Relaxed structures: MnFe2Al

In MnFe2Al, one Al atom in 8 was replaced by Co, Ni or As. All runs used one cell of 32 atoms, in which the atoms and the lattice relaxed.

Co substituting for Al in MnFe2Al (I4/mmm), 1 in 8, spin-polarized, relaxed in PBEsol:
{"group": "I4/mmm", "cell": {"a": 7.882, "c": 11.243}, "sites": [["Al", "2a", 0, 0, 0], ["Al", "4c", 0, 0.5, 0], ["Al", "8f", 0.25, 0.25, 0.25], ["Co", "2b", 0, 0, 0.5], ["Fe", "16n", 0, 0.2462, 0.3748], ["Fe", "16n", 0, 0.2517, 0.1252], ["Mn", "4d", 0, 0.5, 0.25], ["Mn", "4e", 0, 0, 0.2483], ["Mn", "8h", 0.247, 0.247, 0.5]]}

Ni substituting for Al in MnFe2Al (I4/mmm), 1 in 8, spin-polarized, relaxed in PBEsol:
{"group": "I4/mmm", "cell": {"a": 7.9, "c": 11.187}, "sites": [["Al", "2a", 0, 0, 0], ["Al", "4c", 0, 0.5, 0], ["Al", "8f", 0.25, 0.25, 0.25], ["Fe", "16n", 0, 0.247, 0.3754], ["Fe", "16n", 0, 0.2509, 0.1252], ["Mn", "4d", 0, 0.5, 0.25], ["Mn", "4e", 0, 0, 0.2504], ["Mn", "8h", 0.2477, 0.2477, 0.5], ["Ni", "2b", 0, 0, 0.5]]}

As substituting for Al in MnFe2Al (I4/mmm), 1 in 8, spin-polarized, relaxed in PBEsol:
{"group": "I4/mmm", "cell": {"a": 7.911, "c": 11.237}, "sites": [["Al", "2a", 0, 0, 0], ["Al", "4c", 0, 0.5, 0], ["Al", "8f", 0.25, 0.25, 0.25], ["As", "2b", 0, 0, 0.5], ["Fe", "16n", 0, 0.2462, 0.3777], ["Fe", "16n", 0, 0.251, 0.1251], ["Mn", "4d", 0, 0.5, 0.25], ["Mn", "4e", 0, 0, 0.2463], ["Mn", "8h", 0.2462, 0.2462, 0]]}

As substituting for Al in MnFe2Al (I4/mmm), 1 in 8, spin-polarized, relaxed in r2SCAN (doubtful):
{"group": "I4/mmm", "cell": {"a": 8.017, "c": 12.246}, "sites": [["Al", "2a", 0, 0, 0], ["Al", "4c", 0, 0.5, 0], ["Al", "8f", 0.25, 0.25, 0.25], ["As", "2b", 0, 0, 0.5], ["Fe", "16n", 0, 0.2452, 0.3818], ["Fe", "16n", 0, 0.2491, 0.1307], ["Mn", "4d", 0, 0.5, 0.25], ["Mn", "4e", 0, 0, 0.2553], ["Mn", "8h", 0.2378, 0.2378, 0]]}
